Trigonal Ag2Pb2O3 from first principles

Ag2Pb2O3 was built from Na2Sn2O3 (R-3m; itself made from K2Sn2O3 by substitution) by replacing Na by Ag, then replacing Sn by Pb.

How was it computed?
The geometry is from PBEsol (VASP, 520 eV cutoff) under symmetry constraints. Single-point runs followed with the hybrid HSE06@PBE (GPAW) and mBJ (VASP). Values from the machine-learned potential MACE-MPA-0 follow a separate relaxation.

Computing times, on virtual CPUs of a shared server
Method | k-points | One run
PBEsol (VASP) | 6×6×6 | not given
mBJ (VASP) | 6×6×6 | not given
HSE06@PBE (GPAW) | 3×3×3 | 2.1 min on 2 CPUs
MACE-MPA-0 | n/a | under 1 s on 1 CPU
One run is the wall time to compute the 7-atom cell from scratch, at fixed geometry with those k-points, plus any analysis of its bands, orbitals and charges, which differs between methods.

A machine-learned potential finds that this structure, once disturbed, distorts and gains at least 217 meV per atom. Spin-orbit coupling is left out of the properties listed below, though the crystal holds Pb.

Where are the atoms?
data_Ag2Pb2O3
_symmetry_space_group_name_H-M 'R-3m'
_symmetry_Int_Tables_number 166
_cell_length_a 6.033
_cell_length_b 6.033
_cell_length_c 11.825
_cell_angle_alpha 90
_cell_angle_beta 90
_cell_angle_gamma 120
loop_
_atom_site_label
_atom_site_fract_x
_atom_site_fract_y
_atom_site_fract_z
O1 0 0.5 0.5
Ag1 0 0 0.5
Ag2 0 0 0
Pb1 0 0 0.2706

What is known of its stability?
At 0 K, MACE-MPA-0 finds it unstable, with imaginary vibration at the zone centre (down to 188i cm⁻¹).

What does the calculation predict?
Band gap (eV): PBEsol gives 0.08, HSE06@PBE gives 1.62, mBJ gives 1.29
Formation energy (eV/atom): PBEsol gives −0.422, MACE-MPA-0 gives −0.539
Volume per atom (Å³): PBEsol gives 17.75, MACE-MPA-0 gives 18.94
Bulk modulus (GPa): MACE-MPA-0 gives 49

The PBEsol gap is so narrow that the bands may be crossed or inverted.